Relaxed structures: MgPdO2

Films of MgPdO2 with (10-10) faces were cut to different thicknesses. Each has the bulk's composition, and bare surfaces. Indices refer to the conventional cell of the ordered crystal (R-3m). The in-plane lattice was held at the bulk's, and all atoms relaxed.

The (10-10) surface of MgPdO2 (R-3m), 3.5 Å film, relaxed in PBEsol (VASP):
16
Lattice="15.1863 0 0 0 3.0701 0 0 0 15.6588" pbc="T T F"
O 1.037 0 6.442
Pd 2.397 1.535 6.468
O 4.362 1.535 6.528
O 9.713 0 6.614
Mg 10.941 1.535 6.943
Pd 8.099 1.535 6.981
Mg 4.943 0 7.626
O 7.094 0 7.824
O 13.155 1.535 7.835
Mg 0.12 1.535 8.032
Mg 9.308 0 8.715
Pd 12.15 0 8.677
O 10.535 1.535 9.045
O 0.7 0 9.131
Pd 2.665 0 9.19
O 4.025 1.535 9.217

The (10-10) surface of MgPdO2 (R-3m), 4.4 Å film, relaxed in PBEsol (VASP):
20
Lattice="15.1863 0 0 0 3.0701 0 0 0 16.545" pbc="T T F"
Pd 1.009 1.535 5.91
Mg 5.829 0 6.42
O 4.229 1.535 6.37
O 7.025 1.535 6.404
O 0.014 0 6.754
Pd 3.057 0 7.109
Mg 10.604 1.535 7.918
O 9.446 0 8.032
Mg 0 1.535 8.273
O 2.44 1.535 8.294
Pd 7.593 1.535 8.273
O 12.746 1.535 8.251
O 5.741 0 8.513
Mg 4.582 1.535 8.627
Pd 12.13 0 9.436
O 15.172 0 9.791
Mg 9.357 0 10.125
O 8.161 1.535 10.141
O 10.957 1.535 10.175
Pd 14.178 1.535 10.635

The (10-10) surface of MgPdO2 (R-3m), 5.3 Å film, relaxed in PBEsol (VASP):
24
Lattice="15.1863 0 0 0 3.0701 0 0 0 17.4313" pbc="T T F"
Mg 10.207 1.535 6.3
O 13.637 1.535 6.498
O 9.125 0 6.597
O 6.584 1.535 6.772
Pd 12.508 0 7.035
Mg 5.551 0 7.468
Pd 2.425 1.535 7.524
O 4.302 1.535 7.838
O 0.775 0 7.888
Pd 8.111 1.535 7.921
O 11.386 1.535 7.864
Mg 14.688 1.535 8.22
Mg 10.623 0 9.211
Pd 2.014 0 9.511
O 9.349 1.535 9.543
O 5.822 0 9.593
O 13.925 0 9.567
Pd 7.699 0 9.908
Mg 4.573 1.535 9.963
Pd 12.802 1.535 10.397
O 3.54 0 10.659
O 0.999 1.535 10.834
O 11.673 0 10.933
Mg 15.103 0 11.131
